Mg6Y6Rh2Ag2ZnAu (P-6)

Mg6Y6Rh2Ag2ZnAu was built from Mg3Y3RhAgCu (P-6) by replacing Cu by Zn, then replacing 50% of the Zn by Au in an ordered pattern.

We optimised the atoms and lattice with plane-wave r2SCAN in VASP, keeping the symmetry. For comparison we relaxed it with PBEsol (Quantum ESPRESSO) and the machine-learned potential PET-MAD-S 1.6.

Computing times, on virtual CPUs of a shared Intel Xeon server
Method | k-points | One run
r2SCAN (VASP) | 4×5×5 | not given
PBEsol (Quantum ESPRESSO) | 4×5×5 | 3.5 min on 16 CPUs
TM (VASP) | 4×5×5 | not given
PET-MAD-S 1.6 | n/a | under 1 s on 1 CPU
One run is the wall time to compute the 18-atom cell from scratch, at fixed geometry with those k-points, plus any analysis of its bands, orbitals and charges, which differs between methods.

The density of states is a broadened average over interpolated bands, and can be 20% or more from the value at the Fermi level itself. The k-mesh alone can make changes of about 3% in the density of states, so its trend here is hardly resolved.

The crystal is hexagonal, P-6 (No. 174), with a = 7.669 Å, c = 7.889 Å. Its sites are Mg 6l (0.0842, 0.6649, 0.250); Au 1c (1/3, 2/3, 0); Zn 1d (1/3, 2/3, 1/2); Y 3j (0.3077, 0.0641, 0), 3k (0.3075, 0.0686, 1/2); Rh 2g (0, 0, 0.249); Ag 2i (2/3, 1/3, 0.249).

Property | r2SCAN | PBEsol | PET-MAD-S 1.6
Formation energy (eV/atom) | −0.513 | −0.474 | −0.512
Volume per atom (Å³) | 22.32 | 21.69 | 22.51
Bulk modulus (GPa) | n/a | n/a | 61
Density of states within 0.4 eV of E_F (states/eV per atom) | 0.71 | 0.74 | n/a

It has no band gap in r2SCAN.

At 0 K, PET-MAD-S 1.6 finds no imaginary vibration at the zone centre.